Relaxed structures: Lu2O3

One point defect at a time was put into Lu2O3: Lu interstitial; Li interstitial. The perfect cell has 30 atoms. Its lattice was held, and the atoms relaxed.

Lu2O3 (C2/m), relaxed in r2SCAN:
{"group": "C2/m", "cell": {"a": 13.755, "b": 3.387, "c": 8.413, "beta": 100.39}, "sites": [["Lu", "4i", 0.0322, 0.5, 0.8147], ["Lu", "4i", 0.1352, 0, 0.4867], ["Lu", "4i", 0.1914, 0, 0.1374], ["O", "2a", 0, 0, 0], ["O", "4i", 0.0305, 0, 0.657], ["O", "4i", 0.1273, 0.5, 0.2806], ["O", "4i", 0.1743, 0.5, 0.9677], ["O", "4i", 0.208, 0.5, 0.6221]]}

A neutral Lu interstitial in Lu2O3 (C2/m), 30-atom cell, relaxed in r2SCAN:
31
Lattice="0 -6.7735 0 6.8773 -1.6934 -0.0038 -1.5122 -3.3867 8.2761" pbc="T T T"
O 4.4 -6.72 0.401
O 4.414 -3.454 0.379
Lu 2.062 -3.112 0.948
Lu 2.068 -7.046 0.959
Lu 6.308 -6.791 1.431
Lu 6.276 -3.333 1.485
Lu 3.724 -5.078 1.774
O 1.419 -5.047 2.319
O 1.301 -1.728 2.569
O 5.724 -5.1 2.693
O 5.998 -8.418 2.788
O 3.393 -6.761 3.171
O 3.433 -3.396 3.186
Lu 1.197 -6.757 4.057
Lu 1.207 -3.412 4.069
Lu 4.359 -8.459 4.177
Lu 4.275 -5.074 4.525
O 2.103 -5.066 5.146
O 1.712 -8.48 5.33
O -0.562 -6.707 5.38
O -0.564 -3.464 5.394
O 4.13 -10.112 5.99
O 4.01 -6.828 5.979
Lu -0.586 -8.45 6.62
Lu -0.845 -5.111 6.786
Lu 2.964 -8.491 7.07
Lu 3.075 -5.07 7.238
O 1.07 -5.068 7.663
O 0.944 -8.477 8.115
O 5.335 -11.773 8.198
O -1.47 -6.875 8.207

A neutral Lu interstitial in Lu2O3 (C2/m), 30-atom cell, relaxed in PBEsol:
31
Lattice="0 -6.7512 0 6.837 -1.6878 -0.005 -1.5048 -3.3756 8.2431" pbc="T T T"
O 4.377 -6.704 0.398
O 4.379 -3.437 0.374
Lu 2.068 -3.111 0.949
Lu 2.067 -7.013 0.963
Lu 6.289 -6.769 1.42
Lu 6.238 -3.322 1.479
Lu 3.733 -5.064 1.768
O 1.433 -5.035 2.304
O 1.304 -1.719 2.543
O 5.718 -5.088 2.7
O 5.97 -8.389 2.778
O 3.37 -6.742 3.154
O 3.41 -3.382 3.166
Lu 1.184 -6.734 4.035
Lu 1.173 -3.402 4.036
Lu 4.332 -8.431 4.155
Lu 4.235 -5.052 4.51
O 2.074 -5.043 5.126
O 1.663 -8.457 5.318
O -0.572 -6.684 5.353
O -0.575 -3.453 5.374
O 3.966 -6.808 5.945
O 4.101 -10.077 5.97
Lu -0.571 -8.424 6.587
Lu -0.851 -5.095 6.749
Lu 2.94 -8.465 7.037
Lu 3.054 -5.053 7.215
O 1.049 -5.044 7.639
O 0.945 -8.45 8.093
O 5.314 -11.753 8.171
O -1.454 -6.831 8.183

A neutral Li interstitial in Lu2O3 (C2/m), 30-atom cell, relaxed in r2SCAN:
31
Lattice="0 -6.7735 0 6.8773 -1.6934 -0.0038 -1.5122 -3.3867 8.2761" pbc="T T T"
O 0.11 -3.372 0.015
O 4.406 -6.679 0.366
O 4.386 -3.49 0.375
Lu 2.344 -6.807 1.109
Lu 2.286 -3.353 1.072
Lu 6.209 -6.805 1.51
Lu 6.229 -3.351 1.469
Li 4.164 -5.015 1.86
O 1.324 -5.081 2.313
O 1.34 -1.695 2.323
O 5.808 -5.065 2.748
O 5.932 -8.483 2.807
O 3.427 -6.692 3.081
O 3.406 -3.477 3.087
Lu 1.109 -6.761 4.02
Lu 1.132 -3.41 4.013
Lu 4.232 -8.472 4.19
Lu 4.248 -5.085 4.405
O 1.972 -8.47 5.091
O 1.943 -5.086 5.198
O -0.598 -6.797 5.397
O -0.567 -3.366 5.407
O 4.012 -10.168 6.004
O 4.035 -6.775 6.005
Lu -0.81 -8.456 6.737
Lu -0.764 -5.095 6.685
Lu 2.906 -8.469 7.078
Lu 2.964 -5.085 7.205
O 0.911 -8.489 7.979
O 0.949 -5.061 7.968
O 5.34 -5.088 8.253

A neutral Li interstitial in Lu2O3 (C2/m), 30-atom cell, relaxed in PBEsol:
31
Lattice="0 -6.7512 0 6.837 -1.6878 -0.005 -1.5048 -3.3756 8.2431" pbc="T T T"
O 0.107 -3.361 0.015
O 4.377 -6.658 0.365
O 4.36 -3.474 0.369
Lu 2.32 -6.788 1.101
Lu 2.272 -3.341 1.067
Lu 6.184 -6.783 1.494
Lu 6.19 -3.34 1.471
Li 4.136 -5.022 1.841
O 1.33 -5.062 2.308
O 1.338 -1.691 2.319
O 5.781 -5.056 2.742
O 5.906 -8.446 2.8
O 3.405 -6.671 3.07
O 3.392 -3.461 3.073
Lu 1.103 -6.737 4.002
Lu 1.117 -3.397 3.993
Lu 4.206 -8.443 4.172
Lu 4.218 -5.065 4.387
O 1.956 -8.443 5.073
O 1.931 -5.065 5.176
O -0.605 -6.768 5.371
O -0.571 -3.361 5.383
O 3.982 -10.134 5.978
O 4 -6.75 5.977
Lu -0.803 -8.427 6.703
Lu -0.768 -5.078 6.664
Lu 2.892 -8.441 7.052
Lu 2.949 -5.067 7.179
O 0.907 -8.46 7.949
O 0.944 -5.045 7.934
O 5.312 -5.072 8.219
